Relaxed structures: YScAu2Ge2

Films of YScAu2Ge2 with (11-20) faces were cut to different thicknesses. Each has the bulk's composition, and bare surfaces. The in-plane lattice was held at the bulk's, and all atoms relaxed.

The (11-20) surface of YScAu2Ge2 (P3m1), 4.4 Å film, relaxed in r2SCAN:
12
Lattice="7.1576 0 0 0 7.5756 0 0 0 15.1799" pbc="T T F"
Ge 1.954 1.517 6.34
Ge 5.212 6.059 6.34
Au 4.918 1.253 6.391
Au 2.248 6.322 6.391
Sc 3.583 3.788 6.775
Y 0.004 3.788 7.18
Y 0.004 0 8
Sc 3.583 0 8.405
Ge 5.212 2.271 8.84
Au 2.248 2.534 8.789
Au 4.918 5.041 8.789
Ge 1.954 5.305 8.84

The (11-20) surface of YScAu2Ge2 (P3m1), 4.4 Å film, relaxed in PBEsol:
12
Lattice="7.0084 0 0 0 7.5514 0 0 0 15.1799" pbc="T T F"
Ge 1.936 1.473 6.336
Ge 5.08 6.078 6.336
Au 4.801 1.256 6.403
Au 2.215 6.295 6.403
Sc 3.508 3.776 6.729
Y 0.004 3.776 7.136
Y 0.004 0 8.043
Sc 3.508 0 8.451
Ge 5.08 2.302 8.844
Au 2.215 2.52 8.777
Au 4.801 5.032 8.777
Ge 1.936 5.249 8.844

The (11-20) surface of YScAu2Ge2 (P3m1), 6.5 Å film, relaxed in r2SCAN:
18
Lattice="7.1576 0 0 0 7.5756 0 0 0 17.3599" pbc="T T F"
Ge 2.205 1.479 6.19
Ge 5.723 6.098 6.18
Au 4.783 0.893 6.514
Au 1.239 6.649 6.491
Y 0.174 3.734 6.718
Sc 3.757 3.74 6.736
Sc 3.396 0.004 8.68
Y 6.976 0.076 8.68
Au 1.983 2.411 8.68
Ge 5.432 2.564 8.68
Ge 2.153 5.124 8.68
Au 5.208 5.241 8.68
Y 0.174 3.734 10.642
Sc 3.757 3.74 10.624
Au 4.783 0.893 10.846
Au 1.239 6.649 10.869
Ge 2.205 1.479 11.17
Ge 5.723 6.098 11.18

The (11-20) surface of YScAu2Ge2 (P3m1), 6.5 Å film, relaxed in PBEsol:
18
Lattice="7.0084 0 0 0 7.5514 0 0 0 17.3599" pbc="T T F"
Ge 2.141 1.407 6.234
Ge 5.605 6.136 6.262
Au 4.766 1.046 6.493
Sc 3.614 3.849 6.564
Au 1.286 6.481 6.585
Y 0.088 3.613 6.796
Y 6.877 0.184 8.68
Au 2.128 2.435 8.68
Ge 5.049 2.534 8.68
Ge 2.122 5.079 8.68
Au 5.049 5.178 8.68
Sc 3.413 7.489 8.68
Y 0.088 3.613 10.564
Sc 3.614 3.849 10.796
Au 1.286 6.481 10.775
Au 4.766 1.046 10.867
Ge 2.141 1.407 11.126
Ge 5.605 6.136 11.098

The (11-20) surface of YScAu2Ge2 (P3m1), 8.7 Å film, relaxed in r2SCAN:
24
Lattice="7.1576 0 0 0 7.5756 0 0 0 19.5398" pbc="T T F"
Ge 1.947 1.594 6.251
Ge 5.196 6.024 6.281
Y 0.084 3.941 6.479
Au 2.492 6.533 6.524
Au 4.524 1.023 6.698
Sc 3.597 3.776 7.039
Y 0.014 7.537 7.962
Ge 5.661 2.482 8.535
Au 1.41 2.542 8.744
Ge 1.836 5.105 8.653
Au 5.47 5.09 8.79
Sc 3.604 7.383 9.062
Sc 3.604 3.595 10.478
Au 5.47 1.302 10.75
Au 1.41 6.33 10.796
Ge 1.836 1.317 10.887
Ge 5.661 6.27 11.004
Y 0.014 3.75 11.577
Sc 3.597 7.564 12.501
Au 4.524 4.811 12.842
Au 2.492 2.745 13.016
Y 0.084 0.153 13.061
Ge 5.196 2.236 13.259
Ge 1.947 5.381 13.289

The (11-20) surface of YScAu2Ge2 (P3m1), 8.7 Å film, relaxed in PBEsol:
24
Lattice="7.0084 0 0 0 7.5514 0 0 0 19.5398" pbc="T T F"
Ge 1.999 1.428 6.335
Ge 4.995 6.084 6.289
Au 2.226 6.341 6.447
Au 4.665 1.119 6.622
Y 0.096 4.002 6.563
Sc 3.515 3.708 6.876
Y 0.005 7.457 8.211
Ge 5.645 2.556 8.628
Au 1.412 2.516 8.727
Ge 2.029 5.028 8.739
Au 5.019 5.1 8.779
Sc 3.482 7.521 8.778
Ge 2.029 1.252 10.801
Au 5.019 1.324 10.761
Sc 3.482 3.745 10.762
Au 1.412 6.291 10.813
Ge 5.645 6.332 10.912
Y 0.005 3.681 11.329
Sc 3.515 7.484 12.664
Au 4.665 4.894 12.918
Y 0.096 0.226 12.977
Au 2.226 2.565 13.093
Ge 1.999 5.204 13.205
Ge 4.995 2.308 13.251
